Relaxed structures: Sc2SbTe

Films of Sc2SbTe with (11-20) faces were cut to different thicknesses. Each has the bulk's composition, and bare surfaces. Indices refer to the conventional cell of the ordered crystal (R3m). The in-plane lattice was held at the bulk's, and all atoms relaxed.

Sc2SbTe (R3m), relaxed in PBEsol (Quantum ESPRESSO):
{"group": "R3m", "cell": {"a": 4.026, "c": 21.122}, "sites": [["Sb", "3a", 0, 0, 0.4136], ["Sc", "3a", 0, 0, 0.8232], ["Sc", "3a", 0, 0, 0.9997], ["Te", "3a", 0, 0, 0.2436]]}

The (11-20) surface of Sc2SbTe (R3m), 4.0 Å film, relaxed in r2SCAN (VASP):
8
Lattice="7.5178 -0.0084 0 -2.2194 6.7304 0 0 0 15.0144" pbc="T T F"
Sb -0.132 6.186 6.127
Te 3.838 4.68 6.204
Sc 2.892 2.049 7.03
Sc 6.243 3.756 7.456
Sc 7.353 0.391 7.558
Sc 1.782 5.414 7.984
Te 4.948 1.315 8.811
Sb 0.978 2.82 8.887

The (11-20) surface of Sc2SbTe (R3m), 4.0 Å film, relaxed in PBEsol (Quantum ESPRESSO):
8
Lattice="7.4146 -0.0027 0 -2.1839 6.6228 0 0 0 15.0144" pbc="T T F"
Sb -0.122 6.06 6.123
Te 3.786 4.655 6.238
Sc 2.838 2.033 6.998
Sc 6.176 3.671 7.422
Sc 7.268 0.359 7.593
Sc 1.746 5.345 8.017
Te 4.878 1.343 8.776
Sb 0.969 2.748 8.892

The (11-20) surface of Sc2SbTe (R3m), 6.0 Å film, relaxed in r2SCAN (VASP):
12
Lattice="7.5178 -0.0084 0 -2.2194 6.7304 0 0 0 17.0289" pbc="T T F"
Sb -0.075 6.236 6.179
Te 3.683 4.848 6.333
Sc 2.903 2.113 6.752
Sc -1.25 3.823 6.906
Te 5.061 1.504 8.514
Sb 0.841 2.629 8.514
Sc 1.593 5.45 8.514
Sc -2.048 6.418 8.514
Sc -1.25 3.823 10.123
Sc 2.903 2.113 10.277
Te 3.683 4.848 10.696
Sb -0.075 6.236 10.85

The (11-20) surface of Sc2SbTe (R3m), 6.0 Å film, relaxed in PBEsol (Quantum ESPRESSO):
12
Lattice="7.4146 -0.0027 0 -2.1839 6.6228 0 0 0 17.0289" pbc="T T F"
Sb -0.067 6.132 6.186
Te 3.642 4.825 6.394
Sc 2.872 2.099 6.768
Sc -1.219 3.731 6.894
Te 4.997 1.483 8.514
Sb 0.821 2.558 8.514
Sc 1.546 5.352 8.514
Sc -2.031 6.297 8.514
Sc -1.219 3.731 10.135
Sc 2.872 2.099 10.261
Te 3.642 4.825 10.634
Sb -0.067 6.132 10.843

The (11-20) surface of Sc2SbTe (R3m), 8.1 Å film, relaxed in r2SCAN (VASP):
16
Lattice="7.5178 -0.0084 0 -2.2194 6.7304 0 0 0 19.0433" pbc="T T F"
Sb -0.138 6.25 6.187
Te 3.743 4.835 6.279
Sc 2.876 2.128 6.782
Sc -1.239 3.815 7.057
Sc 1.686 5.458 8.303
Sc -2.185 6.632 8.429
Te 4.989 1.537 8.563
Sb 0.916 2.706 8.577
Te 3.879 4.902 10.481
Sb -0.194 6.071 10.466
Sc -1.076 3.267 10.614
Sc 2.796 2.092 10.74
Sc -0.129 0.45 11.986
Sc 1.766 5.493 12.262
Te 4.852 1.469 12.765
Sb 0.972 2.885 12.856

The (11-20) surface of Sc2SbTe (R3m), 8.1 Å film, relaxed in PBEsol (Quantum ESPRESSO):
16
Lattice="7.4146 -0.0027 0 -2.1839 6.6228 0 0 0 19.0433" pbc="T T F"
Sb -0.13 6.144 6.219
Te 3.711 4.794 6.331
Sc 2.835 2.113 6.838
Sc -1.199 3.717 7.079
Sc 1.679 5.369 8.323
Sc 5.235 6.524 8.397
Te 4.92 1.526 8.609
Sb 0.888 2.653 8.632
Te 3.828 4.837 10.434
Sb -0.204 5.965 10.411
Sc 6.327 3.212 10.647
Sc 2.771 2.058 10.72
Sc -0.107 0.406 11.964
Sc 1.743 5.424 12.205
Te 4.803 1.482 12.713
Sb 0.962 2.833 12.824
